Relaxed structures: InGaS3

In InGaS3, a fraction x of the Ga atoms was replaced by Al. Every composition used one cell of 10 atoms with 2 of these sites, and the atoms and the lattice relaxed.

In2AlGaS6 (R3), relaxed in PBE (GPAW):
{"group": "R3", "cell": {"a": 6.407, "c": 17.161}, "sites": [["Al", "3a", 0, 0, 0.1508], ["Ga", "3a", 0, 0, 0.6456], ["In", "3a", 0, 0, 0.3608], ["In", "3a", 0, 0, 0.8558], ["S", "9b", 0.0143, 0.3796, 0.415], ["S", "9b", 0.0229, 0.716, 0.2473]]}
